Monoclinic Ga5AlP2NAs3 from first principles

Ga5AlP2NAs3 was modelled from Ga5AlP3As3 (Pm; itself made from GaAs by substitution) by replacing 33.3% of the P by N in an ordered pattern.

How was it computed?
We optimised the atoms and lattice with plane-wave PBEsol in our DFT code, keeping the symmetry. For comparison we relaxed it with the machine-learned potential PET-MAD-S 1.6.

Computing times, on virtual CPUs of a shared Intel Xeon (Granite Rapids) server
Method | k-points | One run
PBEsol (our DFT code) | 4×7×3 | 2.7 min on 1 CPU
SCAN (VASP) | 4×7×3 | not given
HSE03 (our DFT code) | 2×4×2 | 6.8 min on 2 CPUs
PET-MAD-S 1.6 | n/a | under 1 s on 1 CPU
One run is the wall time to compute the 12-atom cell from scratch, at fixed geometry with those k-points, plus any analysis of its bands, orbitals and charges, which differs between methods.

The formation energy's elemental references include orthorhombic P. The hardness isn't simulated, but is estimated as 0.151 times the shear modulus, by Teter's empirical rule. In tests on known covalent crystals, that was typically within 20% of the measured hardness, and at times 50% off. It leaves out the hardening of real samples by alloying, dopants and other defects.

Where are the atoms?
The crystal is monoclinic (Pm). Its primitive cell in fractional coordinates:
a, b, c = 6.613, 3.827, 9.337 Å; α, β, γ = 90°, 89.84°, 90°
Al 0.4939 0.5 0.9931
N 0.6648 0 0.4166
P 0.9922 0 0.7508
P 0.338 0 0.086
Ga 0.0011 0 0.0063
Ga 0.1624 0.5 0.6728
Ga 0.376 0 0.3433
Ga 0.6735 0 0.6295
Ga 0.7972 0.5 0.354
As 0.5113 0.5 0.7347
As 0.8228 0.5 0.096
As 0.1668 0.5 0.4168

What does the calculation predict?
Method | Formation energy (eV/atom) | Volume per atom (Å³) | Bulk modulus (GPa) | Vickers hardness estimate (GPa)
PBEsol | −0.279 | 19.69 | 82 | 6.9
PET-MAD-S 1.6 | −0.387 | 19.82 | 79 | 7.0

It has no band gap in PBEsol. The tight-binding model GFN1-xTB disagrees on the Vickers hardness estimate, giving 5.1 GPa.

What is known of its stability?
At 0 K, PBEsol finds no imaginary vibration at the zone centre. Its PBEsol energy of mixing from Ga5AlP3As3 and Ga5AlN3As3 in the Pm structure is +42 meV/atom.